Relaxed structures: Ge6SSe4Te

One point defect at a time was put into Ge6SSe4Te: Ge vacancy (site 4 of 6); Se vacancy (site 2 of 4); Te interstitial. The perfect cell has 24 atoms. Its lattice was held, and the atoms relaxed.

A neutral Ge vacancy (site 4 of 6) in Ge6SSe4Te (P1), 24-atom cell, relaxed in PBEsol:
23
Lattice="2.2815 -3.9377 -6.4213 -0.0019 -7.8764 -0.0001 -8.2671 -1.9712 -6.519" pbc="T T T"
S -4.644 -11.724 -11.344
S -4.544 -7.923 -11.32
Ge -3.818 -9.815 -9.892
Ge -3.623 -5.994 -9.76
Se -5.843 -9.853 -8.069
Se -2.427 -7.841 -8.096
Se -2.363 -3.954 -8.068
Se -5.821 -5.901 -8.043
Ge -1.493 -5.886 -6.584
Ge -5.011 -7.845 -6.513
Ge -4.917 -3.939 -6.508
Ge -0.965 -9.871 -6.404
Se -3.498 -5.924 -4.824
Se -3.481 -1.968 -4.808
Te 0.067 -7.769 -4.74
Te 0.059 -4.044 -4.73
Ge -2.576 -7.919 -3.265
Ge -2.619 -3.907 -3.314
Ge 1.024 -1.938 -3.149
Se -1.032 -1.957 -1.557
Se -1.079 -5.925 -1.53
Ge -0.069 -7.848 -0.119
Ge 0.002 -4.019 -0.051

A neutral Se vacancy (site 2 of 4) in Ge6SSe4Te (P1), 24-atom cell, relaxed in PBEsol:
23
Lattice="2.2815 -3.9377 -6.4213 -0.0019 -7.8764 -0.0001 -8.2671 -1.9712 -6.519" pbc="T T T"
S -4.622 -11.644 -11.534
S -4.384 -7.858 -11.416
Ge -3.713 -9.792 -10.012
Ge -3.571 -6.032 -9.772
Ge -7.07 -11.787 -9.664
Se -2.326 -7.814 -8.278
Se -2.224 -11.805 -8.185
Se -5.704 -9.837 -8.157
Se -5.69 -5.914 -8.142
Ge -1.335 -5.883 -6.714
Ge -4.916 -7.861 -6.558
Ge -4.745 -3.889 -6.559
Ge -1.023 -9.925 -6.131
Se -3.361 -5.941 -4.969
Se -3.317 -9.847 -4.936
Te 0.206 -7.789 -4.811
Te 0.213 -4.066 -4.743
Ge -2.49 -4.115 -3.318
Ge -2.402 -7.763 -3.227
Se -0.902 -1.943 -1.64
Ge -1.465 -5.902 -1.538
Ge -0.045 -7.799 -0.271
Ge 0.013 -4.153 -0.22

A neutral Te interstitial in Ge6SSe4Te (P1), 24-atom cell, relaxed in PBEsol:
25
Lattice="2.2815 -3.9377 -6.4213 -0.0019 -7.8764 -0.0001 -8.2671 -1.9712 -6.519" pbc="T T T"
S -4.49 -7.752 -11.417
S -4.645 -11.962 -11.291
Ge -3.608 -5.879 -9.985
Ge -3.633 -9.909 -9.859
Ge -6.836 -7.885 -9.921
Ge -6.699 -11.87 -9.831
Se -5.79 -9.885 -8.436
Se -2.513 -11.706 -8.308
Se -2.827 -7.958 -8.256
Se -5.746 -5.852 -8.33
Ge -1.466 -9.707 -6.893
Ge -4.815 -7.971 -6.662
Ge -4.766 -4.015 -6.667
Ge -7.914 -5.91 -6.418
Ge -7.986 -2.083 -6.345
Ge -1.28 -5.877 -6.237
Se -3.689 -6.033 -5.313
Se -3.634 -9.754 -5.198
Te 0.003 -7.909 -4.969
Te 0.042 -3.833 -5.04
Ge -2.696 -8.087 -3.517
Te -2.29 -5.002 -2.75
Ge -2.682 -2.403 -2.147
Se -0.273 -5.955 -1.468
Se -0.388 -2.042 -1.458
